Monoclinic KMgAgSe2 from first principles

KMgAgSe2 was derived from KMgCuS2 (P2/c) by replacing S by Se, then replacing Cu by Ag.

We optimised the atoms and lattice with plane-wave PBEsol in VASP, keeping the symmetry. We then ran the hybrid HSE06 (VASP) on the result. For comparison we relaxed it with the machine-learned potential PET-OMat-S and r2SCAN (VASP).

Computing times, on virtual CPUs of a shared Intel Xeon server
Method | k-points | One run
PBEsol (VASP) | 4×5×4 | 3.1 min on 1 CPU
r2SCAN (VASP) | 4×5×4 | 2.5 min on 6 CPUs
MGGAC (VASP) | 4×5×4 | 6.4 min on 2 CPUs
HSE06 (VASP) | 2×3×3 | 1.9 min on 12 CPUs
PET-OMat-S | n/a | under 1 s on 1 CPU
One run is the wall time to compute the 10-atom cell from scratch, at fixed geometry with those k-points, plus any analysis of its bands, orbitals and charges, which differs between methods.

The crystal is monoclinic (P2/c). Its primitive cell in POSCAR format:
KMgAgSe2
1.0
7.5512 0 -0.2306
0 6.0301 0
-2.0656 0 5.9322
Mg Se K Ag
2 4 2 2
Direct
0.5 0.0006 0.25
0.5 0.9994 0.75
0.2623 0.204 0.8969
0.7377 0.796 0.1031
0.7377 0.204 0.6031
0.2623 0.796 0.3969
0 0.2697 0.25
0 0.7303 0.75
0.5 0.5 0
0.5 0.5 0.5

Band gap (eV): PBEsol gives 1.85, HSE06 gives 2.87, r2SCAN gives 2.25
Formation energy (eV/atom): PBEsol gives −0.885, PET-OMat-S gives −0.929, r2SCAN gives −1.074
Volume per atom (Å³): PBEsol gives 26.73, PET-OMat-S gives 29.08, r2SCAN gives 27.75
Bulk modulus (GPa): PBEsol gives 19, PET-OMat-S gives 16
Harmonic-mean electron mass (m_e): PBEsol gives 0.381, r2SCAN gives 0.383
Harmonic-mean hole mass (m_e): PBEsol gives 0.57, r2SCAN gives 0.61
Long-wavelength refractive index: PBEsol gives 2.29
Shear modulus (GPa): PBEsol gives 5, PET-OMat-S gives 5
Debye temperature from elasticity (K): PBEsol gives 124, PET-OMat-S gives 125

In PBEsol the gap is direct; the valence edge is mainly Ag d and Se p; the conduction edge is mainly Se s and Ag d.

At 0 K, PBEsol finds a vibration that is very soft or unstable.